Relaxed structures: HgZn5Se3Te3

In HgZn5Se3Te3, one Se atom in 12 (site 2 of 3) was replaced by P or S. All runs used one cell of 48 atoms, in which the atoms and the lattice relaxed.

HgZn5Se3Te3 (P3m1), relaxed in r2SCAN (our DFT code):
{"group": "P3m1", "cell": {"a": 4.218, "c": 20.803}, "sites": [["Hg", "1b", "1/3", "2/3", 0.6561], ["Se", "1b", "1/3", "2/3", 0.4529], ["Se", "1c", "2/3", "1/3", 0.2994], ["Se", "1c", "2/3", "1/3", 0.6051], ["Te", "1b", "1/3", "2/3", 0.1353], ["Te", "1b", "1/3", "2/3", 0.7905], ["Te", "1c", "2/3", "1/3", 0.9628], ["Zn", "1b", "1/3", "2/3", 0.0087], ["Zn", "1b", "1/3", "2/3", 0.3347], ["Zn", "1c", "2/3", "1/3", 0.1814], ["Zn", "1c", "2/3", "1/3", 0.4873], ["Zn", "1c", "2/3", "1/3", 0.8359]]}

HgZn5Se3Te3 (P3m1), relaxed in SOGGA (VASP):
{"group": "P3m1", "cell": {"a": 4.174, "c": 20.571}, "sites": [["Hg", "1b", "1/3", "2/3", 0.6561], ["Se", "1b", "1/3", "2/3", 0.4532], ["Se", "1c", "2/3", "1/3", 0.2997], ["Se", "1c", "2/3", "1/3", 0.6055], ["Te", "1b", "1/3", "2/3", 0.1352], ["Te", "1b", "1/3", "2/3", 0.7904], ["Te", "1c", "2/3", "1/3", 0.9627], ["Zn", "1b", "1/3", "2/3", 0.0086], ["Zn", "1b", "1/3", "2/3", 0.3344], ["Zn", "1c", "2/3", "1/3", 0.1814], ["Zn", "1c", "2/3", "1/3", 0.4871], ["Zn", "1c", "2/3", "1/3", 0.8359]]}

HgZn5Se3Te3 (P3m1), relaxed in LDA (CP2K):
{"group": "P3m1", "cell": {"a": 4.157, "c": 20.505}, "sites": [["Hg", "1c", "2/3", "1/3", 0.3444], ["Se", "1b", "1/3", "2/3", 0.3947], ["Se", "1b", "1/3", "2/3", 0.7002], ["Se", "1c", "2/3", "1/3", 0.5468], ["Te", "1b", "1/3", "2/3", 0.0373], ["Te", "1c", "2/3", "1/3", 0.2097], ["Te", "1c", "2/3", "1/3", 0.8646], ["Zn", "1b", "1/3", "2/3", 0.1643], ["Zn", "1b", "1/3", "2/3", 0.5129], ["Zn", "1b", "1/3", "2/3", 0.8184], ["Zn", "1c", "2/3", "1/3", 0.6654], ["Zn", "1c", "2/3", "1/3", 0.9913]]}

P substituting for Se (site 2 of 3) in HgZn5Se3Te3 (P3m1), 1 in 12, relaxed in r2SCAN (our DFT code):
{"group": "P3m1", "cell": {"a": 8.4, "c": 20.862}, "sites": [["Hg", "1a", 0, 0, 0.6532], ["Hg", "3d", 0.0002, 0.5001, 0.6546], ["P", "1a", 0, 0, 0.4528], ["Se", "1b", "1/3", "2/3", 0.3003], ["Se", "1b", "1/3", "2/3", 0.604], ["Se", "3d", 0.3337, 0.1668, 0.2996], ["Se", "3d", 0.3345, 0.1673, 0.6043], ["Se", "3d", 0.501, 0.0021, 0.454], ["Te", "1a", 0, 0, 0.1355], ["Te", "1a", 0, 0, 0.7892], ["Te", "1b", "1/3", "2/3", 0.9623], ["Te", "3d", 0.0003, 0.5002, 0.135], ["Te", "3d", 0.3331, 0.1666, 0.9624], ["Te", "3d", 0.5, 0, 0.7899], ["Zn", "1a", 0, 0, 0.0099], ["Zn", "1a", 0, 0, 0.3423], ["Zn", "1b", "1/3", "2/3", 0.1842], ["Zn", "1b", "1/3", "2/3", 0.4835], ["Zn", "1b", "1/3", "2/3", 0.8356], ["Zn", "3d", 0, 0.5, 0.0094], ["Zn", "3d", 0.3106, 0.1553, 0.4836], ["Zn", "3d", 0.3326, 0.1663, 0.8356], ["Zn", "3d", 0.3341, 0.167, 0.1839], ["Zn", "3d", 0.5011, 0.0022, 0.3367]]}

P substituting for Se (site 2 of 3) in HgZn5Se3Te3 (P3m1), 1 in 12, relaxed in PBEsol (our DFT code):
{"group": "P3m1", "cell": {"a": 8.338, "c": 20.708}, "sites": [["Hg", "1a", 0, 0, 0.6533], ["Hg", "3d", 0.5, 0, 0.6545], ["P", "1a", 0, 0, 0.453], ["Se", "1b", "1/3", "2/3", 0.3007], ["Se", "1b", "1/3", "2/3", 0.6043], ["Se", "3d", 0.3333, 0.1667, 0.2999], ["Se", "3d", 0.3344, 0.1672, 0.6044], ["Se", "3d", 0.5013, 0.0025, 0.4544], ["Te", "1a", 0, 0, 0.1355], ["Te", "1a", 0, 0, 0.7889], ["Te", "1b", "1/3", "2/3", 0.9622], ["Te", "3d", 0.0004, 0.5002, 0.135], ["Te", "3d", 0.3331, 0.1665, 0.9623], ["Te", "3d", 0.5, 0.0001, 0.7895], ["Zn", "1a", 0, 0, 0.0099], ["Zn", "1a", 0, 0, 0.3421], ["Zn", "1b", "1/3", "2/3", 0.1842], ["Zn", "1b", "1/3", "2/3", 0.4836], ["Zn", "1b", "1/3", "2/3", 0.8355], ["Zn", "3d", 0.0001, 0.5, 0.0094], ["Zn", "3d", 0.3114, 0.1557, 0.4835], ["Zn", "3d", 0.3326, 0.1663, 0.8355], ["Zn", "3d", 0.3342, 0.1671, 0.1838], ["Zn", "3d", 0.5011, 0.0023, 0.3366]]}

P substituting for Se (site 2 of 3) in HgZn5Se3Te3 (P3m1), 1 in 12, relaxed in SOGGA (VASP):
{"group": "P3m1", "cell": {"a": 8.308, "c": 20.638}, "sites": [["Hg", "1a", 0, 0, 0.653], ["Hg", "3d", 0.0001, 0.5, 0.6548], ["P", "1a", 0, 0, 0.4531], ["Se", "1b", "1/3", "2/3", 0.3009], ["Se", "1b", "1/3", "2/3", 0.6041], ["Se", "3d", 0.3331, 0.1666, 0.3], ["Se", "3d", 0.3347, 0.1674, 0.6042], ["Se", "3d", 0.5014, 0.0029, 0.4546], ["Te", "1a", 0, 0, 0.1356], ["Te", "1a", 0, 0, 0.7886], ["Te", "1b", "1/3", "2/3", 0.9621], ["Te", "3d", 0.0005, 0.5003, 0.135], ["Te", "3d", 0.333, 0.1665, 0.9623], ["Te", "3d", 0.5001, 0.0001, 0.7896], ["Zn", "1a", 0, 0, 0.01], ["Zn", "1a", 0, 0, 0.3421], ["Zn", "1b", "1/3", "2/3", 0.1843], ["Zn", "1b", "1/3", "2/3", 0.4834], ["Zn", "1b", "1/3", "2/3", 0.8355], ["Zn", "3d", 0.0001, 0.5, 0.0094], ["Zn", "3d", 0.3117, 0.1558, 0.4833], ["Zn", "3d", 0.3322, 0.1661, 0.8356], ["Zn", "3d", 0.3343, 0.1672, 0.1838], ["Zn", "3d", 0.5012, 0.0024, 0.3366]]}

P substituting for Se (site 2 of 3) in HgZn5Se3Te3 (P3m1), 1 in 12, relaxed in HSE06 (our DFT code):
{"group": "P3m1", "cell": {"a": 8.445, "c": 20.923}, "sites": [["Hg", "1a", 0, 0, 0.6531], ["Hg", "3d", 0, 0.5, 0.6537], ["P", "1a", 0, 0, 0.4535], ["Se", "1b", "1/3", "2/3", 0.3004], ["Se", "1b", "1/3", "2/3", 0.6054], ["Se", "3d", 0.3339, 0.1669, 0.2998], ["Se", "3d", 0.334, 0.167, 0.6058], ["Se", "3d", 0.5009, 0.0018, 0.4546], ["Te", "1a", 0, 0, 0.1353], ["Te", "1a", 0, 0, 0.7886], ["Te", "1b", "1/3", "2/3", 0.9619], ["Te", "3d", 0.0001, 0.5, 0.7889], ["Te", "3d", 0.0003, 0.5002, 0.1349], ["Te", "3d", 0.3332, 0.1666, 0.962], ["Zn", "1a", 0, 0, 0.0096], ["Zn", "1a", 0, 0, 0.3426], ["Zn", "1b", "1/3", "2/3", 0.1839], ["Zn", "1b", "1/3", "2/3", 0.4841], ["Zn", "1b", "1/3", "2/3", 0.8351], ["Zn", "3d", 0.0001, 0.5, 0.0091], ["Zn", "3d", 0.3113, 0.1557, 0.4843], ["Zn", "3d", 0.333, 0.1665, 0.8351], ["Zn", "3d", 0.3341, 0.167, 0.1837], ["Zn", "3d", 0.5011, 0.0022, 0.3369]]}

P substituting for Se (site 2 of 3) in HgZn5Se3Te3 (P3m1), 1 in 12, relaxed in LDA (CP2K):
{"group": "P3m1", "cell": {"a": 8.275, "c": 20.563}, "sites": [["Hg", "1a", 0, 0, 0.6534], ["Hg", "3d", 0.5002, 0.0004, 0.6542], ["P", "1a", 0, 0, 0.4529], ["Se", "1b", "1/3", "2/3", 0.3009], ["Se", "1b", "1/3", "2/3", 0.6041], ["Se", "3d", 0.3332, 0.1666, 0.3002], ["Se", "3d", 0.334, 0.167, 0.6039], ["Se", "3d", 0.5013, 0.0026, 0.4545], ["Te", "1a", 0, 0, 0.1358], ["Te", "1a", 0, 0, 0.789], ["Te", "1b", "1/3", "2/3", 0.9621], ["Te", "3d", 0.0005, 0.5002, 0.1352], ["Te", "3d", 0.3331, 0.1665, 0.9623], ["Te", "3d", 0.5, 0.0001, 0.7894], ["Zn", "1a", 0, 0, 0.0101], ["Zn", "1a", 0, 0, 0.3418], ["Zn", "1b", "1/3", "2/3", 0.1844], ["Zn", "1b", "1/3", "2/3", 0.4838], ["Zn", "1b", "1/3", "2/3", 0.8354], ["Zn", "3d", 0.0001, 0.5, 0.0094], ["Zn", "3d", 0.3121, 0.1561, 0.4834], ["Zn", "3d", 0.3328, 0.1664, 0.8355], ["Zn", "3d", 0.3343, 0.1671, 0.184], ["Zn", "3d", 0.5011, 0.0022, 0.3367]]}

S substituting for Se (site 2 of 3) in HgZn5Se3Te3 (P3m1), 1 in 12, relaxed in r2SCAN (our DFT code):
{"group": "P3m1", "cell": {"a": 8.422, "c": 20.763}, "sites": [["Hg", "1a", 0, 0, 0.658], ["Hg", "3d", 0.5006, 0.0012, 0.6545], ["S", "1a", 0, 0, 0.4523], ["Se", "1b", "1/3", "2/3", 0.2994], ["Se", "1b", "1/3", "2/3", 0.6046], ["Se", "3d", 0.3302, 0.1651, 0.6039], ["Se", "3d", 0.3318, 0.1659, 0.3006], ["Se", "3d", 0.5, 0.0001, 0.4531], ["Te", "1a", 0, 0, 0.1354], ["Te", "1a", 0, 0, 0.7916], ["Te", "1b", "1/3", "2/3", 0.9626], ["Te", "3d", 0.3338, 0.1669, 0.9628], ["Te", "3d", 0.5, 0.0001, 0.7895], ["Te", "3d", 0.5003, 0.0006, 0.1359], ["Zn", "1a", 0, 0, 0.0085], ["Zn", "1a", 0, 0, 0.3387], ["Zn", "1b", "1/3", "2/3", 0.1815], ["Zn", "1b", "1/3", "2/3", 0.4865], ["Zn", "1b", "1/3", "2/3", 0.8353], ["Zn", "3d", 0.0001, 0.5, 0.0091], ["Zn", "3d", 0.0005, 0.5003, 0.3351], ["Zn", "3d", 0.323, 0.1615, 0.4858], ["Zn", "3d", 0.3322, 0.1661, 0.1824], ["Zn", "3d", 0.335, 0.1675, 0.8358]]}

S substituting for Se (site 2 of 3) in HgZn5Se3Te3 (P3m1), 1 in 12, relaxed in PBEsol (our DFT code):
{"group": "P3m1", "cell": {"a": 8.363, "c": 20.605}, "sites": [["Hg", "1a", 0, 0, 0.6578], ["Hg", "3d", 0.5005, 0.0011, 0.6544], ["S", "1a", 0, 0, 0.4526], ["Se", "1b", "1/3", "2/3", 0.2996], ["Se", "1b", "1/3", "2/3", 0.6049], ["Se", "3d", 0.3303, 0.1651, 0.6043], ["Se", "3d", 0.3317, 0.1659, 0.3008], ["Se", "3d", 0.5002, 0.0003, 0.4534], ["Te", "1a", 0, 0, 0.1352], ["Te", "1a", 0, 0, 0.7915], ["Te", "1b", "1/3", "2/3", 0.9625], ["Te", "3d", 0.3339, 0.1669, 0.9627], ["Te", "3d", 0.5, 0.0001, 0.7893], ["Te", "3d", 0.5003, 0.0007, 0.1359], ["Zn", "1a", 0, 0, 0.0083], ["Zn", "1a", 0, 0, 0.3387], ["Zn", "1b", "1/3", "2/3", 0.1814], ["Zn", "1b", "1/3", "2/3", 0.4863], ["Zn", "1b", "1/3", "2/3", 0.8352], ["Zn", "3d", 0.0001, 0.5001, 0.009], ["Zn", "3d", 0.0005, 0.5002, 0.335], ["Zn", "3d", 0.3226, 0.1613, 0.4858], ["Zn", "3d", 0.3321, 0.166, 0.1824], ["Zn", "3d", 0.335, 0.1675, 0.8357]]}

S substituting for Se (site 2 of 3) in HgZn5Se3Te3 (P3m1), 1 in 12, relaxed in SOGGA (VASP):
{"group": "P3m1", "cell": {"a": 8.334, "c": 20.531}, "sites": [["Hg", "1a", 0, 0, 0.6582], ["Hg", "3d", 0.5006, 0.0013, 0.6543], ["S", "1a", 0, 0, 0.4526], ["Se", "1b", "1/3", "2/3", 0.2997], ["Se", "1b", "1/3", "2/3", 0.6048], ["Se", "3d", 0.33, 0.165, 0.6041], ["Se", "3d", 0.3317, 0.1658, 0.301], ["Se", "3d", 0.5002, 0.0005, 0.4535], ["Te", "1a", 0, 0, 0.1351], ["Te", "1a", 0, 0, 0.7918], ["Te", "1b", "1/3", "2/3", 0.9625], ["Te", "3d", 0.334, 0.167, 0.9627], ["Te", "3d", 0.5, 0, 0.7892], ["Te", "3d", 0.5004, 0.0007, 0.136], ["Zn", "1a", 0, 0, 0.0083], ["Zn", "1a", 0, 0, 0.3386], ["Zn", "1b", "1/3", "2/3", 0.1815], ["Zn", "1b", "1/3", "2/3", 0.4861], ["Zn", "1b", "1/3", "2/3", 0.8353], ["Zn", "3d", 0.0002, 0.5001, 0.0091], ["Zn", "3d", 0.0005, 0.5003, 0.3349], ["Zn", "3d", 0.3224, 0.1612, 0.4854], ["Zn", "3d", 0.3319, 0.1659, 0.1825], ["Zn", "3d", 0.3354, 0.1677, 0.8358]]}

S substituting for Se (site 2 of 3) in HgZn5Se3Te3 (P3m1), 1 in 12, relaxed in HSE06 (our DFT code):
{"group": "P3m1", "cell": {"a": 8.466, "c": 20.823}, "sites": [["Hg", "1a", 0, 0, 0.6568], ["Hg", "3d", 0.5004, 0.0008, 0.6539], ["S", "1a", 0, 0, 0.4531], ["Se", "1b", "1/3", "2/3", 0.2998], ["Se", "1b", "1/3", "2/3", 0.6059], ["Se", "3d", 0.3308, 0.1654, 0.6053], ["Se", "3d", 0.3318, 0.1659, 0.301], ["Se", "3d", 0.5, 0.0001, 0.4538], ["Te", "1a", 0, 0, 0.1353], ["Te", "1a", 0, 0, 0.7905], ["Te", "1b", "1/3", "2/3", 0.9622], ["Te", "3d", 0.3337, 0.1669, 0.9624], ["Te", "3d", 0.5001, 0.0001, 0.7887], ["Te", "3d", 0.5003, 0.0006, 0.1358], ["Zn", "1a", 0, 0, 0.0081], ["Zn", "1a", 0, 0, 0.3391], ["Zn", "1b", "1/3", "2/3", 0.1814], ["Zn", "1b", "1/3", "2/3", 0.4871], ["Zn", "1b", "1/3", "2/3", 0.8346], ["Zn", "3d", 0.0001, 0.5, 0.0086], ["Zn", "3d", 0.0005, 0.5002, 0.3354], ["Zn", "3d", 0.3233, 0.1616, 0.4866], ["Zn", "3d", 0.3322, 0.1661, 0.1824], ["Zn", "3d", 0.3347, 0.1673, 0.835]]}

S substituting for Se (site 2 of 3) in HgZn5Se3Te3 (P3m1), 1 in 12, relaxed in LDA (CP2K):
{"group": "P3m1", "cell": {"a": 8.299, "c": 20.463}, "sites": [["Hg", "1a", 0, 0, 0.6573], ["Hg", "3d", 0.5006, 0.0012, 0.654], ["S", "1a", 0, 0, 0.4527], ["Se", "1b", "1/3", "2/3", 0.2998], ["Se", "1b", "1/3", "2/3", 0.6047], ["Se", "3d", 0.3303, 0.1651, 0.604], ["Se", "3d", 0.3317, 0.1659, 0.301], ["Se", "3d", 0.5002, 0.0004, 0.4535], ["Te", "1a", 0, 0, 0.1354], ["Te", "1a", 0, 0, 0.7914], ["Te", "1b", "1/3", "2/3", 0.9626], ["Te", "3d", 0.3338, 0.1669, 0.9627], ["Te", "3d", 0.5, 0.0001, 0.7893], ["Te", "3d", 0.5003, 0.0006, 0.1361], ["Zn", "1a", 0, 0, 0.0085], ["Zn", "1a", 0, 0, 0.3387], ["Zn", "1b", "1/3", "2/3", 0.1817], ["Zn", "1b", "1/3", "2/3", 0.4862], ["Zn", "1b", "1/3", "2/3", 0.8353], ["Zn", "3d", 0.0001, 0.5001, 0.0092], ["Zn", "3d", 0.0005, 0.5002, 0.335], ["Zn", "3d", 0.3224, 0.1612, 0.4855], ["Zn", "3d", 0.3321, 0.1661, 0.1826], ["Zn", "3d", 0.335, 0.1675, 0.8357]]}
